Relaxed structures: Co4HfZrSi4

Biaxial strain was applied to Co4HfZrSi4 in the (001) plane. Positive strain is tensile. Indices refer to the conventional cell of the ordered crystal (C2/m). On the tetragonal axes of the simpler crystal in which Zr and Hf aren't told apart, (001) is of the type {101}. The atoms and the rest of the lattice relaxed, so that the only stress is the imposed one.

Co4HfZrSi4 (C2/m), -0.8% biaxial strain in the (001) plane, relaxed in PBEsol (GPAW):
{"group": "C2/m", "cell": {"a": 10.188, "b": 3.675, "c": 7.443, "beta": 110.92}, "sites": [["Co", "4i", 0.2484, 0.5, 0.6235], ["Co", "4i", 0.2496, 0.5, 0.1247], ["Hf", "2c", 0, 0, 0.5], ["Si", "4i", 0.1214, 0.5, 0.311], ["Si", "4i", 0.1215, 0.5, 0.8114], ["Zr", "2a", 0, 0, 0]]}

Co4HfZrSi4 (C2/m), -1.6% biaxial strain in the (001) plane, relaxed in PBEsol (GPAW):
{"group": "C2/m", "cell": {"a": 10.106, "b": 3.645, "c": 7.481, "beta": 110.69}, "sites": [["Co", "4i", 0.2473, 0.5, 0.6226], ["Co", "4i", 0.2485, 0.5, 0.1238], ["Hf", "2c", 0, 0, 0.5], ["Si", "4i", 0.1214, 0.5, 0.3114], ["Si", "4i", 0.1215, 0.5, 0.8118], ["Zr", "2a", 0, 0, 0]]}

Co4HfZrSi4 (C2/m), -2.4% biaxial strain in the (001) plane, relaxed in PBEsol (GPAW):
{"group": "C2/m", "cell": {"a": 10.023, "b": 3.616, "c": 7.521, "beta": 110.45}, "sites": [["Co", "4i", 0.2462, 0.5, 0.6216], ["Co", "4i", 0.2474, 0.5, 0.1228], ["Hf", "2c", 0, 0, 0.5], ["Si", "4i", 0.1215, 0.5, 0.3118], ["Si", "4i", 0.1215, 0.5, 0.8122], ["Zr", "2a", 0, 0, 0]]}

Co4HfZrSi4 (C2/m), -2.4% biaxial strain in the (001) plane, other dimensions held, relaxed in PBEsol (GPAW):
{"group": "C2/m", "cell": {"a": 10.024, "b": 3.616, "c": 7.383, "beta": 110.67}, "sites": [["Co", "4i", 0.2477, 0.5, 0.6229], ["Co", "4i", 0.2488, 0.5, 0.124], ["Hf", "2c", 0, 0, 0.5], ["Si", "4i", 0.1209, 0.5, 0.3111], ["Si", "4i", 0.121, 0.5, 0.8115], ["Zr", "2a", 0, 0, 0]]}
